In6NSbP2As2 (Cm)

This crystal was derived from In6NP3As2 (Cm; itself made from InP by substitution) by replacing 33.3% of the P by Sb in an ordered pattern.

Method
The geometry is from r2SCAN (our DFT code, 500 eV cutoff) under symmetry constraints. Values from PBEsol (our DFT code) and the machine-learned potential PET-MAD-S 1.6 follow a separate relaxation.

Computing times, on virtual CPUs of a shared AMD EPYC server
Method | k-points | One run
r2SCAN (our DFT code) | 8×8×4 | 4 min on 2 CPUs
r2SCAN (VASP) | 8×8×4 | not given
PBEsol (our DFT code) | 8×8×4 | 3.9 min on 1 CPU
MS-PBEl (VASP) | 8×8×4 | not given
LAK (VASP) | 8×8×4 | not given
HSE06 (our DFT code) | 8×8×4 | 1.7 min on 16 CPUs
PET-MAD-S 1.6 | n/a | under 1 s on 1 CPU
One run is the wall time to compute the 12-atom cell from scratch, at fixed geometry with those k-points, plus any analysis of its bands, orbitals and charges, which differs between methods.

The formation energy's elemental references include orthorhombic P.

Properties
Property | Method and value
Formation energy (eV/atom) | r2SCAN gives −0.178, PBEsol gives −0.028, PET-MAD-S 1.6 gives −0.184
Volume per atom (Å³) | r2SCAN gives 26.07, PBEsol gives 25.68, PET-MAD-S 1.6 gives 25.96
Bulk modulus (GPa) | PET-MAD-S 1.6 gives 61

It has no band gap in r2SCAN.

Stability
At 0 K, PET-MAD-S 1.6 finds no imaginary vibration in a supercell of 24 atoms. Its r2SCAN energy of mixing from In6NP3As2 and In6NSb3As2 in the Cm structure is +19 meV/atom.

Structure
The crystal is monoclinic (Cm). Its primitive cell in POSCAR format:
In6NSbP2As2
1.0
0 -4.1564 0
-7.8486 2.0782 -0.0011
2.7184 0 -9.5896
N Sb P As In
1 1 2 2 6
Direct
0.2591 0.5182 0.4011
0.9843 0.9685 0.3455
0.9242 0.8485 0.7329
0.6052 0.2105 0.0721
0.6581 0.3161 0.6706
0.3212 0.6424 0.021
0.3633 0.7267 0.2935
0.1328 0.2656 0.2323
0.0546 0.1091 0.6281
0.7758 0.5515 0.5203
0.7234 0.4469 0.9383
0.448 0.896 0.8943